Relaxed structures: AgAlS2

In AgAlS2, one Ag atom in 8 was replaced by Ca, Ni or Pt. All runs used one cell of 32 atoms, in which the atoms and the lattice relaxed.

Ca substituting for Ag in AgAlS2 (I-42d), 1 in 8, relaxed in r2SCAN:
{"group": "I-4", "cell": {"a": 8.231, "c": 20.584}, "sites": [["Ag", "2a", 0, 0, 0], ["Ag", "2c", 0, 0.5, 0.25], ["Ag", "2d", 0, 0.5, 0.75], ["Ag", "8g", 0.2467, 0.7512, 0.8751], ["Al", "4e", 0, 0, 0.2514], ["Al", "4f", 0, 0.5, 0.5019], ["Al", "8g", 0.2444, 0.2466, 0.8723], ["Ca", "2b", 0, 0, 0.5], ["S", "8g", 0.0204, 0.7743, 0.189], ["S", "8g", 0.0226, 0.7731, 0.6864], ["S", "8g", 0.024, 0.272, 0.9376], ["S", "8g", 0.0257, 0.2834, 0.4341]]}

Ca substituting for Ag in AgAlS2 (I-42d), 1 in 8, relaxed in PBEsol:
{"group": "I-4", "cell": {"a": 8.079, "c": 20.822}, "sites": [["Ag", "2a", 0, 0, 0], ["Ag", "2c", 0, 0.5, 0.25], ["Ag", "2d", 0, 0.5, 0.75], ["Ag", "8g", 0.2482, 0.2515, 0.6239], ["Al", "4e", 0, 0, 0.2513], ["Al", "4f", 0, 0.5, 0.5021], ["Al", "8g", 0.2432, 0.2454, 0.8717], ["Ca", "2b", 0, 0, 0.5], ["S", "8g", 0.0137, 0.7702, 0.1888], ["S", "8g", 0.019, 0.7683, 0.6869], ["S", "8g", 0.0195, 0.2673, 0.9375], ["S", "8g", 0.0229, 0.2821, 0.4333]]}

Ca substituting for Ag in AgAlS2 (I-42d), 1 in 8, relaxed in r2SCAN+rVV10:
{"group": "I-4", "cell": {"a": 8.205, "c": 20.442}, "sites": [["Ag", "2a", 0, 0, 0], ["Ag", "2c", 0, 0.5, 0.25], ["Ag", "2d", 0, 0.5, 0.75], ["Ag", "8g", 0.2469, 0.7512, 0.8753], ["Al", "4e", 0, 0, 0.2515], ["Al", "4f", 0, 0.5, 0.502], ["Al", "8g", 0.2442, 0.2464, 0.8722], ["Ca", "2b", 0, 0, 0.5], ["S", "8g", 0.0194, 0.7737, 0.1891], ["S", "8g", 0.0218, 0.7723, 0.6864], ["S", "8g", 0.0233, 0.2713, 0.9376], ["S", "8g", 0.0252, 0.2833, 0.4339]]}

Ni substituting for Ag in AgAlS2 (I-42d), 1 in 8, spin-polarized, relaxed in r2SCAN:
{"group": "I-4", "cell": {"a": 8.03, "c": 20.634}, "sites": [["Ag", "2a", 0, 0, 0], ["Ag", "2c", 0, 0.5, 0.25], ["Ag", "2d", 0, 0.5, 0.75], ["Ag", "8g", 0.2381, 0.7513, 0.3768], ["Al", "4e", 0, 0, 0.2471], ["Al", "4f", 0, 0.5, 0.5015], ["Al", "8g", 0.2457, 0.7535, 0.6231], ["Ni", "2b", 0, 0, 0.5], ["S", "8g", 0.0193, 0.2716, 0.9361], ["S", "8g", 0.0217, 0.7743, 0.6885], ["S", "8g", 0.0229, 0.7688, 0.1848], ["S", "8g", 0.0246, 0.2562, 0.4455]]}

Ni substituting for Ag in AgAlS2 (I-42d), 1 in 8, spin-polarized, relaxed in PBEsol:
{"group": "I-4", "cell": {"a": 7.896, "c": 20.765}, "sites": [["Ag", "2a", 0, 0, 0], ["Ag", "2c", 0, 0.5, 0.25], ["Ag", "2d", 0, 0.5, 0.75], ["Ag", "8g", 0.2357, 0.751, 0.3771], ["Al", "4e", 0, 0, 0.2468], ["Al", "4f", 0, 0.5, 0.5014], ["Al", "8g", 0.245, 0.7539, 0.6227], ["Ni", "2b", 0, 0, 0.5], ["S", "8g", 0.0146, 0.2678, 0.936], ["S", "8g", 0.0173, 0.7707, 0.6885], ["S", "8g", 0.0194, 0.7646, 0.1845], ["S", "8g", 0.0213, 0.2505, 0.4463]]}

Ni substituting for Ag in AgAlS2 (I-42d), 1 in 8, spin-polarized, relaxed in r2SCAN+rVV10:
{"group": "I-4", "cell": {"a": 8.002, "c": 20.527}, "sites": [["Ag", "2a", 0, 0, 0], ["Ag", "2c", 0, 0.5, 0.25], ["Ag", "2d", 0, 0.5, 0.75], ["Ag", "8g", 0.2374, 0.7513, 0.3767], ["Al", "4e", 0, 0, 0.2469], ["Al", "4f", 0, 0.5, 0.5015], ["Al", "8g", 0.2456, 0.7535, 0.623], ["Ni", "2b", 0, 0, 0.5], ["S", "8g", 0.0183, 0.271, 0.936], ["S", "8g", 0.0211, 0.7737, 0.6886], ["S", "8g", 0.0223, 0.7681, 0.1847], ["S", "8g", 0.0243, 0.2554, 0.4457]]}

Pt substituting for Ag in AgAlS2 (I-42d), 1 in 8, spin-polarized, relaxed in r2SCAN:
{"group": "I-4", "cell": {"a": 8.096, "c": 20.477}, "sites": [["Ag", "2a", 0, 0, 0], ["Ag", "2c", 0, 0.5, 0.25], ["Ag", "2d", 0, 0.5, 0.75], ["Ag", "8g", 0.2392, 0.7519, 0.3758], ["Al", "4e", 0, 0, 0.2476], ["Al", "4f", 0, 0.5, 0.5031], ["Al", "8g", 0.247, 0.2474, 0.3766], ["Pt", "2b", 0, 0, 0.5], ["S", "8g", 0.0198, 0.2709, 0.9357], ["S", "8g", 0.0227, 0.7695, 0.1855], ["S", "8g", 0.0229, 0.7743, 0.6883], ["S", "8g", 0.024, 0.2648, 0.4442]]}

Pt substituting for Ag in AgAlS2 (I-42d), 1 in 8, spin-polarized, relaxed in PBEsol:
{"group": "I-4", "cell": {"a": 7.963, "c": 20.648}, "sites": [["Ag", "2a", 0, 0, 0], ["Ag", "2c", 0, 0.5, 0.25], ["Ag", "2d", 0, 0.5, 0.75], ["Ag", "8g", 0.2395, 0.751, 0.3756], ["Al", "4e", 0, 0, 0.2479], ["Al", "4f", 0, 0.5, 0.5028], ["Al", "8g", 0.2467, 0.2472, 0.3768], ["Pt", "2b", 0, 0, 0.5], ["S", "8g", 0.0159, 0.267, 0.9358], ["S", "8g", 0.0187, 0.7703, 0.6881], ["S", "8g", 0.0194, 0.2615, 0.4437], ["S", "8g", 0.0195, 0.7659, 0.1857]]}

Pt substituting for Ag in AgAlS2 (I-42d), 1 in 8, spin-polarized, relaxed in r2SCAN+rVV10:
{"group": "I-4", "cell": {"a": 8.07, "c": 20.36}, "sites": [["Ag", "2a", 0, 0, 0], ["Ag", "2c", 0, 0.5, 0.25], ["Ag", "2d", 0, 0.5, 0.75], ["Ag", "8g", 0.2386, 0.752, 0.3758], ["Al", "4e", 0, 0, 0.2476], ["Al", "4f", 0, 0.5, 0.5032], ["Al", "8g", 0.247, 0.2475, 0.3766], ["Pt", "2b", 0, 0, 0.5], ["S", "8g", 0.019, 0.2702, 0.9355], ["S", "8g", 0.022, 0.7689, 0.1854], ["S", "8g", 0.0223, 0.7738, 0.6884], ["S", "8g", 0.0236, 0.2645, 0.4442]]}
